Crystal record: VReB4 (P-6m2)

The starting structure is that of ReB2 (P6_3/mmc), with 1/2 of the Re replaced by V in one ordered arrangement.

Method
Structure relaxed by PBEsol in the program GPAW. Relaxed separately: the machine-learned potential MACE-MPA-0.

Computing times, on virtual CPUs of a shared server
Method | k-points | One run
PBEsol (GPAW) | 14×14×5 | 56 s on 2 CPUs
MACE-MPA-0 | n/a | under 1 s on 1 CPU
One run is the wall time to compute the 6-atom cell from scratch, at fixed geometry with those k-points, plus any analysis of its bands, orbitals and charges, which differs between methods.

The density of states is a broadened average over interpolated bands, and can be 20% or more from the value at the Fermi level itself.

Structure
data_VReB4
_symmetry_space_group_name_H-M 'P-6m2'
_symmetry_Int_Tables_number 187
_cell_length_a 2.852
_cell_length_b 2.852
_cell_length_c 7.507
_cell_angle_alpha 90
_cell_angle_beta 90
_cell_angle_gamma 120
loop_
_atom_site_label
_atom_site_fract_x
_atom_site_fract_y
_atom_site_fract_z
B1 0.6667 0.3333 0.2932
B2 0 0 0.2058
V1 0.6667 0.3333 0
Re1 0 0 0.5

Properties
Property | Method and value
Formation energy (eV/atom) | PBEsol gives −0.411, MACE-MPA-0 gives −0.379
Volume per atom (Å³) | PBEsol gives 8.81, MACE-MPA-0 gives 8.87
Bulk modulus (GPa) | PBEsol gives 301, MACE-MPA-0 gives 252
Density of states at E_F (states/eV per atom) | PBEsol gives 0.28
Shear modulus (GPa) | PBEsol gives 222, MACE-MPA-0 gives 160
Highest phonon at Γ (cm⁻¹) | PBEsol gives 781, MACE-MPA-0 gives 652

It has no band gap in PBEsol, and the states at the Fermi level are mainly V d and Re d.

Stability
At 0 K, PBEsol finds no imaginary vibration at the zone centre.